Relaxed structures: CaIn2TiO6

In CaIn2TiO6, every In atom was replaced by Al, Sc, Ga or Y. Each began in the structure of CaIn2TiO6, and the atoms and the lattice relaxed within its symmetry.

CaIn2TiO6 (R3), relaxed in MS-PBEl (VASP):
{"group": "R3", "cell": {"a": 5.503, "c": 14.707}, "sites": [["Ca", "3a", 0, 0, 0.0003], ["In", "3a", 0, 0, 0.2793], ["In", "3a", 0, 0, 0.7841], ["O", "9b", 0.0051, 0.361, 0.2155], ["O", "9b", 0.0215, 0.7367, 0.3931], ["Ti", "3a", 0, 0, 0.4869]]}

CaAl2TiO6 (R3), relaxed in PBEsol (our DFT code):
{"group": "R3", "cell": {"a": 5.063, "c": 13.276}, "sites": [["Al", "3a", 0, 0, 0.2857], ["Al", "3a", 0, 0, 0.7894], ["Ca", "3a", 0, 0, 0.0223], ["O", "9b", 0.0033, 0.3629, 0.544], ["O", "9b", 0.0196, 0.5809, 0.0516], ["Ti", "3a", 0, 0, 0.4923]]}

CaAl2TiO6 (R3), relaxed in MS-PBEl (VASP):
{"group": "R3", "cell": {"a": 5.111, "c": 13.424}, "sites": [["Al", "3a", 0, 0, 0.2852], ["Al", "3a", 0, 0, 0.7899], ["Ca", "3a", 0, 0, 0.0223], ["O", "9b", 0.0019, 0.3638, 0.5441], ["O", "9b", 0.0188, 0.5763, 0.052], ["Ti", "3a", 0, 0, 0.491]]}

CaSc2TiO6 (R3), relaxed in r2SCAN (our DFT code):
{"group": "R3", "cell": {"a": 5.357, "c": 14.301}, "sites": [["Ca", "3a", 0, 0, 0.0059], ["O", "9b", 0.0012, 0.3517, 0.2147], ["O", "9b", 0.0364, 0.6246, 0.0564], ["Sc", "3a", 0, 0, 0.2824], ["Sc", "3a", 0, 0, 0.7864], ["Ti", "3a", 0, 0, 0.4883]]}

CaSc2TiO6 (R3), relaxed in PBEsol (our DFT code):
{"group": "R3", "cell": {"a": 5.335, "c": 14.221}, "sites": [["Ca", "3a", 0, 0, 0.9938], ["O", "9b", 0.0184, 0.3337, 0.1185], ["O", "9b", 0.0787, 0.7091, 0.2772], ["Sc", "3a", 0, 0, 0.2137], ["Sc", "3a", 0, 0, 0.7177], ["Ti", "3a", 0, 0, 0.5115]]}

CaSc2TiO6 (R3), relaxed in MS-PBEl (VASP):
{"group": "R3", "cell": {"a": 5.414, "c": 14.486}, "sites": [["Ca", "3a", 0, 0, 0.994], ["O", "9b", 0.0178, 0.3344, 0.119], ["O", "9b", 0.08, 0.7094, 0.2765], ["Sc", "3a", 0, 0, 0.2121], ["Sc", "3a", 0, 0, 0.7177], ["Ti", "3a", 0, 0, 0.5132]]}

CaGa2TiO6 (R3), relaxed in PBEsol (our DFT code):
{"group": "R3", "cell": {"a": 5.184, "c": 13.744}, "sites": [["Ca", "3a", 0, 0, 0.9894], ["Ga", "3a", 0, 0, 0.214], ["Ga", "3a", 0, 0, 0.7177], ["O", "9b", 0.0146, 0.3413, 0.7864], ["O", "9b", 0.0913, 0.7295, 0.278], ["Ti", "3a", 0, 0, 0.5093]]}

CaGa2TiO6 (R3), relaxed in MS-PBEl (VASP):
{"group": "R3", "cell": {"a": 5.238, "c": 13.948}, "sites": [["Ca", "3a", 0, 0, 0.9901], ["Ga", "3a", 0, 0, 0.2142], ["Ga", "3a", 0, 0, 0.7188], ["O", "9b", 0.0135, 0.3389, 0.786], ["O", "9b", 0.0941, 0.7336, 0.2772], ["Ti", "3a", 0, 0, 0.5109]]}

CaY2TiO6 (R3), relaxed in PBEsol (our DFT code):
{"group": "R3", "cell": {"a": 5.568, "c": 14.48}, "sites": [["Ca", "3a", 0, 0, 0.9989], ["O", "9b", 0.0085, 0.3833, 0.2179], ["O", "9b", 0.0606, 0.6682, 0.0603], ["Ti", "3a", 0, 0, 0.4889], ["Y", "3a", 0, 0, 0.2761], ["Y", "3a", 0, 0, 0.7779]]}

CaY2TiO6 (R3), relaxed in MS-PBEl (VASP):
{"group": "R3", "cell": {"a": 5.632, "c": 14.77}, "sites": [["Ca", "3a", 0, 0, 0.9991], ["O", "9b", 0.0036, 0.7288, 0.3941], ["O", "9b", 0.01, 0.3799, 0.2173], ["Ti", "3a", 0, 0, 0.4872], ["Y", "3a", 0, 0, 0.2765], ["Y", "3a", 0, 0, 0.7794]]}

CaY2TiO6 (R3), held on the lattice of CaIn2TiO6, relaxed in r2SCAN (our DFT code):
{"group": "R3", "cell": {"a": 5.448, "c": 14.526}, "sites": [["Ca", "3a", 0, 0, 0.0037], ["O", "9b", 0.008, 0.7293, 0.6054], ["O", "9b", 0.0516, 0.3404, 0.1146], ["Ti", "3a", 0, 0, 0.512], ["Y", "3a", 0, 0, 0.2226], ["Y", "3a", 0, 0, 0.7252]]}

CaY2TiO6 (R3), held on the lattice of CaIn2TiO6, relaxed in PBEsol (our DFT code):
{"group": "R3", "cell": {"a": 5.441, "c": 14.487}, "sites": [["Ca", "3a", 0, 0, 0.9969], ["O", "9b", 0.0063, 0.3841, 0.2187], ["O", "9b", 0.0618, 0.6729, 0.0608], ["Ti", "3a", 0, 0, 0.4881], ["Y", "3a", 0, 0, 0.2751], ["Y", "3a", 0, 0, 0.7778]]}

CaY2TiO6 (R3), held on the lattice of CaIn2TiO6, relaxed in MS-PBEl (VASP):
{"group": "R3", "cell": {"a": 5.503, "c": 14.709}, "sites": [["Ca", "3a", 0, 0, 0.0032], ["O", "9b", 0.0015, 0.7263, 0.6054], ["O", "9b", 0.0478, 0.3413, 0.1151], ["Ti", "3a", 0, 0, 0.5131], ["Y", "3a", 0, 0, 0.2211], ["Y", "3a", 0, 0, 0.7246]]}
